Relaxed structures: HfZrMoN3

In HfZrMoN3, one N atom in 24 (next to 3 Hf and 3 Mo) was replaced by C or O. All runs used one cell of 48 atoms, in which the atoms and the lattice relaxed.

HfZrMoN3 (P63mc), relaxed in PBEsol:
{"group": "P6_3mc", "cell": {"a": 3.033, "c": 16.471}, "sites": [["Hf", "2b", "1/3", "2/3", 0.7492], ["Mo", "2b", "1/3", "2/3", 0.4171], ["N", "2a", 0, 0, 0.1682], ["N", "2a", 0, 0, 0.3372], ["N", "2a", 0, 0, 0.4939], ["Zr", "2b", "1/3", "2/3", 0.0844]]}

HfZrMoN3 (P63mc), relaxed in HSE06:
{"group": "P6_3mc", "cell": {"a": 3.037, "c": 16.524}, "sites": [["Hf", "2b", "1/3", "2/3", 0.2489], ["Mo", "2b", "1/3", "2/3", 0.917], ["N", "2a", 0, 0, 0.168], ["N", "2a", 0, 0, 0.3375], ["N", "2a", 0, 0, 0.4938], ["Zr", "2b", "1/3", "2/3", 0.5847]]}

C substituting for N (next to 3 Hf and 3 Mo) in HfZrMoN3 (P63mc), 1 in 24, relaxed in r2SCAN:
{"group": "P3m1", "cell": {"a": 6.106, "c": 16.614}, "sites": [["C", "1a", 0, 0, 0.1599], ["Hf", "1b", "1/3", "2/3", 0.2514], ["Hf", "1c", "2/3", "1/3", 0.7511], ["Hf", "3d", 0.1667, 0.3335, 0.7511], ["Hf", "3d", 0.3325, 0.1662, 0.2507], ["Mo", "1b", "1/3", "2/3", 0.5833], ["Mo", "1c", "2/3", "1/3", 0.0837], ["Mo", "3d", 0.1648, 0.3296, 0.0837], ["Mo", "3d", 0.3332, 0.1666, 0.5831], ["N", "1a", 0, 0, 0.005], ["N", "1a", 0, 0, 0.3325], ["N", "1a", 0, 0, 0.5063], ["N", "1a", 0, 0, 0.6634], ["N", "1a", 0, 0, 0.8315], ["N", "3d", 0.0002, 0.5001, 0.8316], ["N", "3d", 0.0003, 0.5001, 0.1627], ["N", "3d", 0.0005, 0.5003, 0.3316], ["N", "3d", 0.5, 0.0001, 0.5062], ["N", "3d", 0.5001, 0.0001, 0.6634], ["N", "3d", 0.5011, 0.0023, 0.0059], ["Zr", "1b", "1/3", "2/3", 0.9154], ["Zr", "1c", "2/3", "1/3", 0.4148], ["Zr", "3d", 0.1667, 0.3334, 0.4153], ["Zr", "3d", 0.3338, 0.1669, 0.9152]]}

C substituting for N (next to 3 Hf and 3 Mo) in HfZrMoN3 (P63mc), 1 in 24, relaxed in PBEsol:
{"group": "P3m1", "cell": {"a": 6.072, "c": 16.463}, "sites": [["C", "1a", 0, 0, 0.1598], ["Hf", "1b", "1/3", "2/3", 0.2513], ["Hf", "1c", "2/3", "1/3", 0.7509], ["Hf", "3d", 0.1667, 0.3334, 0.7509], ["Hf", "3d", 0.3325, 0.1663, 0.2507], ["Mo", "1b", "1/3", "2/3", 0.5832], ["Mo", "1c", "2/3", "1/3", 0.0838], ["Mo", "3d", 0.1657, 0.3313, 0.0835], ["Mo", "3d", 0.3333, 0.1667, 0.5831], ["N", "1a", 0, 0, 0.0049], ["N", "1a", 0, 0, 0.3329], ["N", "1a", 0, 0, 0.5062], ["N", "1a", 0, 0, 0.6629], ["N", "1a", 0, 0, 0.8318], ["N", "3d", 0.0001, 0.5001, 0.8318], ["N", "3d", 0.0003, 0.5002, 0.1622], ["N", "3d", 0.0006, 0.5003, 0.3321], ["N", "3d", 0.5, 0.0001, 0.6629], ["N", "3d", 0.5, 0.0001, 0.5062], ["N", "3d", 0.5012, 0.0023, 0.0058], ["Zr", "1b", "1/3", "2/3", 0.9156], ["Zr", "1c", "2/3", "1/3", 0.4152], ["Zr", "3d", 0.1667, 0.3334, 0.4157], ["Zr", "3d", 0.3336, 0.1668, 0.9154]]}

C substituting for N (next to 3 Hf and 3 Mo) in HfZrMoN3 (P63mc), 1 in 24, relaxed in HSE06:
{"group": "P3m1", "cell": {"a": 6.089, "c": 16.472}, "sites": [["C", "1a", 0, 0, 0.1597], ["Hf", "1b", "1/3", "2/3", 0.2516], ["Hf", "1c", "2/3", "1/3", 0.7513], ["Hf", "3d", 0.1667, 0.3334, 0.7514], ["Hf", "3d", 0.3327, 0.1664, 0.2508], ["Mo", "1b", "1/3", "2/3", 0.5831], ["Mo", "1c", "2/3", "1/3", 0.0837], ["Mo", "3d", 0.1635, 0.327, 0.0835], ["Mo", "3d", 0.3328, 0.1664, 0.5829], ["N", "1a", 0, 0, 0.005], ["N", "1a", 0, 0, 0.3331], ["N", "1a", 0, 0, 0.5059], ["N", "1a", 0, 0, 0.663], ["N", "1a", 0, 0, 0.8321], ["N", "3d", 0.0001, 0.5001, 0.8321], ["N", "3d", 0.0003, 0.5002, 0.332], ["N", "3d", 0.0014, 0.5007, 0.1624], ["N", "3d", 0.5, 0.0001, 0.5059], ["N", "3d", 0.5001, 0.0001, 0.6629], ["N", "3d", 0.501, 0.0021, 0.0057], ["Zr", "1b", "1/3", "2/3", 0.9156], ["Zr", "1c", "2/3", "1/3", 0.4148], ["Zr", "3d", 0.1667, 0.3333, 0.4152], ["Zr", "3d", 0.3339, 0.167, 0.9154]]}

O substituting for N (next to 3 Hf and 3 Mo) in HfZrMoN3 (P63mc), 1 in 24, relaxed in r2SCAN:
{"group": "P3m1", "cell": {"a": 6.143, "c": 16.535}, "sites": [["Hf", "1b", "1/3", "2/3", 0.248], ["Hf", "1c", "2/3", "1/3", 0.7516], ["Hf", "3d", 0.1672, 0.3345, 0.7516], ["Hf", "3d", 0.335, 0.1675, 0.2521], ["Mo", "1b", "1/3", "2/3", 0.583], ["Mo", "1c", "2/3", "1/3", 0.0837], ["Mo", "3d", 0.1882, 0.3764, 0.0784], ["Mo", "3d", 0.3346, 0.1673, 0.5834], ["N", "1a", 0, 0, 0.0079], ["N", "1a", 0, 0, 0.3308], ["N", "1a", 0, 0, 0.5062], ["N", "1a", 0, 0, 0.6635], ["N", "1a", 0, 0, 0.8317], ["N", "3d", 0, 0.5, 0.6635], ["N", "3d", 0.0007, 0.5004, 0.8317], ["N", "3d", 0.0014, 0.5007, 0.3315], ["N", "3d", 0.5001, 0.0003, 0.5059], ["N", "3d", 0.505, 0.0101, 0.1658], ["N", "3d", 0.5109, 0.0217, 0.0015], ["O", "1a", 0, 0, 0.1721], ["Zr", "1b", "1/3", "2/3", 0.9177], ["Zr", "1c", "2/3", "1/3", 0.4155], ["Zr", "3d", 0.167, 0.334, 0.4152], ["Zr", "3d", 0.3318, 0.1659, 0.9155]]}

O substituting for N (next to 3 Hf and 3 Mo) in HfZrMoN3 (P63mc), 1 in 24, relaxed in PBEsol:
{"group": "P3m1", "cell": {"a": 6.092, "c": 16.43}, "sites": [["Hf", "1b", "1/3", "2/3", 0.2493], ["Hf", "1c", "2/3", "1/3", 0.7506], ["Hf", "3d", 0.1669, 0.3338, 0.7508], ["Hf", "3d", 0.3358, 0.1679, 0.2524], ["Mo", "1b", "1/3", "2/3", 0.5828], ["Mo", "1c", "2/3", "1/3", 0.0827], ["Mo", "3d", 0.1749, 0.3498, 0.0779], ["Mo", "3d", 0.3343, 0.1672, 0.5831], ["N", "1a", 0, 0, 0.0092], ["N", "1a", 0, 0, 0.3328], ["N", "1a", 0, 0, 0.5063], ["N", "1a", 0, 0, 0.6627], ["N", "1a", 0, 0, 0.8314], ["N", "3d", 0.0001, 0.5, 0.5058], ["N", "3d", 0.0004, 0.5002, 0.6627], ["N", "3d", 0.0005, 0.5003, 0.8316], ["N", "3d", 0.0008, 0.5004, 0.3318], ["N", "3d", 0.0008, 0.5004, 0.1621], ["N", "3d", 0.5045, 0.009, 0.0044], ["O", "1a", 0, 0, 0.178], ["Zr", "1b", "1/3", "2/3", 0.917], ["Zr", "1c", "2/3", "1/3", 0.4161], ["Zr", "3d", 0.1666, 0.3333, 0.4158], ["Zr", "3d", 0.3327, 0.1663, 0.9153]]}

O substituting for N (next to 3 Hf and 3 Mo) in HfZrMoN3 (P63mc), 1 in 24, relaxed in HSE06:
{"group": "P3m1", "cell": {"a": 6.133, "c": 16.393}, "sites": [["Hf", "1b", "1/3", "2/3", 0.2466], ["Hf", "1c", "2/3", "1/3", 0.7522], ["Hf", "3d", 0.1674, 0.3349, 0.752], ["Hf", "3d", 0.3343, 0.1671, 0.2524], ["Mo", "1b", "1/3", "2/3", 0.5832], ["Mo", "1c", "2/3", "1/3", 0.0837], ["Mo", "3d", 0.1939, 0.3877, 0.079], ["Mo", "3d", 0.337, 0.1685, 0.5835], ["N", "1a", 0, 0, 0.0057], ["N", "1a", 0, 0, 0.3312], ["N", "1a", 0, 0, 0.5062], ["N", "1a", 0, 0, 0.6623], ["N", "1a", 0, 0, 0.8321], ["N", "3d", 0.0004, 0.5002, 0.6626], ["N", "3d", 0.0005, 0.5002, 0.5057], ["N", "3d", 0.0006, 0.5003, 0.8323], ["N", "3d", 0.0019, 0.501, 0.332], ["N", "3d", 0.5085, 0.017, 0.1663], ["N", "3d", 0.5126, 0.0253, 0.0006], ["O", "1a", 0, 0, 0.171], ["Zr", "1b", "1/3", "2/3", 0.9181], ["Zr", "1c", "2/3", "1/3", 0.4154], ["Zr", "3d", 0.1675, 0.3349, 0.4152], ["Zr", "3d", 0.331, 0.1655, 0.9158]]}
